Tetragonal Ag2Mn2O3 from first principles

The starting structure is that of Na2Zn2O3 (P43212), with Zn replaced by Mn, and Na replaced by Ag.

VASP relaxed the atoms and the lattice in PBE+U, with PBE PAW potentials (O, Mn_pv, Ag), a 520 eV cutoff, Gaussian smearing of 0.05 eV, U = 3.9 eV on Mn d and 4×4×2 k-points along the computed cell's own vectors. r2SCAN was run once at that geometry, with no U, from the same starting spins. The spins are collinear and spin–orbit coupling is left out, so no moment has an orbital part. An atom's moment is the part within a sphere round it, so the atoms' moments needn't add up to the cell's. In a test, such moments on V to Ni lay typically 0.2 to 0.4 μB from measured ordered moments. In a test, a search of spin orders like the one below ended with antiparallel spins for three in four known antiferromagnets, and with parallel ones for seven in eight ferromagnets.

Computing times, on virtual CPUs of a shared Intel Xeon server
Method | k-points | Work | Runs | Total CPU time
PBE+U (VASP) | 4×4×2 | 1 cell of 28 atoms, relaxed | 11 | 9.4 h
r2SCAN (VASP) | 4×4×2 | 1 cell of 28 atoms, fixed geometry | 1 | 2.7 h
A total includes any relaxation, mostly from another method's geometry, and further runs for band edges, spin states, other properties or references, whose cells and meshes can differ.

The atoms moved far, or the cell changed much in shape, as it relaxed. So its bonds may not be those of the starting structure. The PBE+U formation energy is against the pure elements, each relaxed by the same method but with no U on Mn. It includes the fitted corrections of Wang et al. (2021) that the Materials Project uses: −0.687 eV for each O and −1.668 eV for each Mn. In a test on known compounds, such values lay typically 0.05 eV per atom from measured enthalpies, and over 0.18 in one case of ten. It doesn't show whether the crystal is stable against other compounds.

The crystal is tetragonal (P43212). Its 28-atom cell in fractional coordinates:
a, b, c = 6.544, 6.544, 10.454 Å; α, β, γ = 90°, 90°, 90°
O 0.3442 0.6558 0.75
O 0.2047 0.4908 0.4391
O 0.5092 0.7953 0.0609
O 0.7953 0.5092 0.9391
O 0.6558 0.3442 0.25
O 0.0092 0.7047 0.1891
O 0.8442 0.8442 0.5
O 0.4908 0.2047 0.5609
O 0.9908 0.2953 0.6891
O 0.2953 0.9908 0.3109
O 0.7047 0.0092 0.8109
O 0.1558 0.1558 0
Mn 0.2782 0.4091 0.6307
Mn 0.0909 0.7782 0.3807
Mn 0.4091 0.2782 0.3693
Mn 0.7782 0.0909 0.6193
Mn 0.2218 0.9091 0.1193
Mn 0.5909 0.7218 0.8693
Mn 0.9091 0.2218 0.8807
Mn 0.7218 0.5909 0.1307
Ag 0.8561 0.5715 0.6121
Ag 0.9285 0.3561 0.3621
Ag 0.4285 0.1439 0.8879
Ag 0.1439 0.4285 0.1121
Ag 0.0715 0.6439 0.8621
Ag 0.6439 0.0715 0.1379
Ag 0.5715 0.8561 0.3879
Ag 0.3561 0.9285 0.6379

Spin moments in μB, in the same order of atoms:
PBE+U: 0.00 −0.01 0.01 −0.01 0.00 0.01 0.00 0.01 0.01 −0.01 −0.01 0.00 4.54 −4.54 −4.54 4.54 4.54 −4.54 −4.54 4.54 0.00 0.00 0.00 0.00 0.00 0.00 0.00 0.00
r2SCAN: 0.00 −0.03 0.03 −0.03 0.00 0.03 0.00 0.03 0.03 −0.03 −0.03 0.00 4.40 −4.40 −4.40 4.40 4.40 −4.40 −4.40 4.40 0.00 0.00 0.00 0.00 0.00 0.00 0.00 0.00

Net spin moment of the 28-atom cell: PBE+U gives 0.00 μB, r2SCAN gives 0.00 μB
Formation energy: PBE+U gives −1.169 eV/atom
Volume: PBE+U gives 15.99 Å³ per atom

In PBE+U the state given has antiparallel spins that cancel, and a gap at the computed k-points. Its spins started with sizes of 5 μB on Mn. The crystal was first relaxed from a start with parallel spins, and two other patterns of signs were then tried at that geometry. The lower lay 28 meV per atom of Mn below the first state, so it was relaxed in its turn and is the one given. The first had parallel spins, with a net moment of 40.00 μB for this cell. An order that wasn't tried may lie lower. The relaxation kept the symmetry of the atoms and their starting spins. Any distortions of under 0.02 Å were then averaged out.